Relaxed structures: YSc3Al2N6

One point defect at a time was put into YSc3Al2N6: N vacancy (next to 1 Al, 3 Sc and 2 Y); N vacancy (next to 3 Al, 2 Sc and 1 Y); Al-on-Sc antisite (site 2 of 2). The perfect cell has 36 atoms. Its lattice was held, and the atoms relaxed.

A neutral N vacancy (next to 1 Al, 3 Sc and 2 Y) in YSc3Al2N6 (C2/m), 36-atom cell, relaxed in r2SCAN:
35
Lattice="1.4318 -3.1676 -6.1453 -6.7928 -4.7513 0.002 -6.7928 4.7513 0.002" pbc="T T T"
Sc -5.366 -4.714 -6.119
Sc -5.359 -1.587 -6.141
Sc -5.367 1.545 -6.107
N -3.202 -4.768 -5.581
N -10 -3.152 -5.577
N -3.206 -1.58 -5.558
Sc -1.101 -1.589 -5.156
Sc -7.905 -3.173 -5.12
Sc -7.906 0.008 -5.117
N -5.633 -6.317 -4.673
N -5.649 -3.179 -4.665
N -5.643 -0.008 -4.649
Al -3.493 -3.155 -4.062
Al -10.313 -1.58 -4.118
Al -3.511 -0.02 -4.074
N -8.371 -4.754 -3.536
N -1.576 -3.168 -3.547
N -8.373 -1.579 -3.537
Y -6.078 -4.754 -3.073
Y -6.078 -1.585 -3.078
Y -6.088 1.588 -3.056
N -3.783 -1.591 -2.605
N -10.578 0.015 -2.6
N -3.809 1.578 -2.613
Al -8.749 -3.16 -2.086
Al -1.838 -1.549 -2.073
Al -8.637 -0.036 -2.071
N -6.516 -0.019 -1.477
N -6.518 3.188 -1.471
Sc -4.133 -3.168 -1.015
Sc -11.059 -1.57 -0.997
Sc -4.268 -0.012 -0.994
N -8.942 -1.591 -0.596
N -2.146 0.005 -0.59
N -8.931 1.583 -0.56

A neutral N vacancy (next to 1 Al, 3 Sc and 2 Y) in YSc3Al2N6 (C2/m), 36-atom cell, relaxed in PBEsol:
35
Lattice="1.4208 -3.1523 -6.1125 -6.7616 -4.7285 -0.0029 -6.7616 4.7285 -0.0029" pbc="T T T"
Sc -5.346 -4.692 -6.094
Sc -5.337 -1.579 -6.114
Sc -5.347 1.538 -6.08
N -3.195 -4.746 -5.563
N -9.961 -3.138 -5.563
N -3.197 -1.575 -5.538
Sc -7.869 -3.158 -5.099
Sc -1.098 -1.58 -5.126
Sc -7.87 0.009 -5.095
N -5.62 -6.285 -4.652
N -5.63 -3.166 -4.65
N -5.626 -0.007 -4.631
Al -3.489 -3.144 -4.054
Al -10.275 -1.573 -4.104
Al -3.505 -0.016 -4.062
N -8.328 -4.732 -3.529
N -1.566 -3.154 -3.531
N -8.328 -1.573 -3.53
Y -6.054 -4.73 -3.061
Y -6.053 -1.578 -3.068
Y -6.062 1.581 -3.045
N -3.776 -1.583 -2.59
N -10.54 0.014 -2.592
N -3.795 1.573 -2.601
Al -8.695 -3.146 -2.072
Al -1.825 -1.547 -2.057
Al -8.59 -0.03 -2.061
N -6.484 -0.017 -1.471
N -6.486 3.171 -1.465
Sc -4.115 -3.153 -1.013
Sc -11.01 -1.564 -1.001
Sc -4.25 -0.01 -0.995
N -8.899 -1.58 -0.59
N -2.134 0.005 -0.579
N -8.889 1.577 -0.559

A neutral N vacancy (next to 3 Al, 2 Sc and 1 Y) in YSc3Al2N6 (C2/m), 36-atom cell, relaxed in r2SCAN:
35
Lattice="1.4318 -3.1676 -6.1453 -6.7928 -4.7513 0.002 -6.7928 4.7513 0.002" pbc="T T T"
Sc -12.142 -3.167 -6.137
N -3.2 -4.756 -5.558
N -9.994 -3.166 -5.583
N -3.198 -1.586 -5.548
Sc -1.095 -1.592 -5.159
Sc -7.906 -3.155 -5.117
Sc -7.871 -0.004 -5.144
N -5.612 -6.335 -4.659
N -5.649 -3.168 -4.666
N -5.615 0.002 -4.656
Al -10.295 -1.452 -4.175
Al -3.501 -0.143 -4.156
Al -3.503 -3.167 -4.052
N -8.414 -4.732 -3.514
N -1.566 -3.171 -3.542
N -8.412 -1.601 -3.523
Y -6.081 -4.756 -3.073
Y -6.071 -1.58 -3.07
Y -6.099 1.585 -3.076
N -3.779 -1.592 -2.6
N -10.573 0.016 -2.604
Al -1.856 -1.57 -2.056
Al -8.653 -0.013 -2.057
Al -8.565 -3.168 -2.037
N -6.552 -3.167 -1.488
N -6.501 -0.002 -1.473
N -6.502 3.168 -1.475
Sc -4.246 -3.171 -1.021
Sc -11.059 -1.528 -0.962
Sc -4.275 -0.05 -0.941
N -8.963 -1.588 -0.588
N -2.171 0.002 -0.577
N -8.953 1.591 -0.571
Sc -6.814 -1.576 -0.003
Sc -6.8 1.576 -0.01

A neutral N vacancy (next to 3 Al, 2 Sc and 1 Y) in YSc3Al2N6 (C2/m), 36-atom cell, relaxed in PBEsol:
35
Lattice="1.4208 -3.1523 -6.1125 -6.7616 -4.7285 -0.0029 -6.7616 4.7285 -0.0029" pbc="T T T"
Sc -12.097 -3.151 -6.116
N -9.954 -3.155 -5.553
N -3.192 -4.729 -5.538
N -3.19 -1.581 -5.532
Sc -7.859 -3.141 -5.101
Sc -1.093 -1.58 -5.129
Sc -7.836 -0.007 -5.121
N -5.595 -6.307 -4.641
N -5.622 -3.153 -4.647
N -5.599 0.004 -4.639
Al -10.257 -1.462 -4.155
Al -3.494 -0.119 -4.138
Al -3.499 -3.153 -4.041
N -8.367 -4.707 -3.508
N -1.551 -3.155 -3.526
N -8.365 -1.598 -3.514
Y -6.055 -4.733 -3.061
Y -6.045 -1.573 -3.058
Y -6.078 1.578 -3.065
N -3.773 -1.582 -2.585
N -10.536 0.011 -2.592
Al -8.534 -3.152 -2.033
Al -1.846 -1.565 -2.044
Al -8.61 -0.009 -2.049
N -6.51 -3.152 -1.48
N -6.467 -0.001 -1.469
N -6.467 3.153 -1.471
Sc -4.236 -3.157 -1.017
Sc -11.016 -1.517 -0.96
Sc -4.261 -0.054 -0.939
N -8.919 -1.579 -0.591
N -2.159 0.002 -0.576
N -8.906 1.582 -0.573
Sc -6.782 -1.571 -0.007
Sc -6.766 1.57 -0.014

A neutral Al-on-Sc antisite (site 2 of 2) in YSc3Al2N6 (C2/m), 36-atom cell, relaxed in r2SCAN:
36
Lattice="1.4318 -3.1676 -6.1453 -6.7928 -4.7513 0.002 -6.7928 4.7513 0.002" pbc="T T T"
Sc -5.321 -1.608 -6.139
Sc -5.363 1.585 -6.135
N -3.172 -1.726 -5.665
N -3.188 -4.735 -5.592
N -9.994 -3.155 -5.556
Sc -7.897 -0.004 -5.169
Sc -7.913 -3.17 -5.146
Sc -1.148 -1.608 -5.145
N -5.627 -6.344 -4.658
N -5.619 -3.17 -4.662
N -5.638 0.003 -4.659
Al -3.506 -3.253 -4.229
Al -10.313 -1.592 -4.091
Al -3.515 0.084 -3.928
N -8.373 -4.762 -3.555
N -1.606 -3.183 -3.545
N -8.376 -1.564 -3.531
Y -6.089 -4.755 -3.073
Y -6.053 -1.567 -3.057
Y -6.095 1.575 -3.046
N -10.609 -0.005 -2.612
N -3.78 1.557 -2.565
N -3.8 -1.439 -2.497
Al -1.895 -1.539 -2.055
Al -8.739 0.005 -2.119
Al -8.654 -3.149 -2.024
N -6.51 -3.167 -1.474
N -6.479 3.169 -1.459
N -6.325 -0.003 -1.428
Sc -4.252 -3.133 -1.024
Sc -11.065 -1.617 -0.988
Al -4.235 0.002 -1.013
N -8.955 -1.578 -0.576
N -2.217 0 -0.604
N -8.95 1.573 -0.588
Sc -6.781 -1.576 -0.011
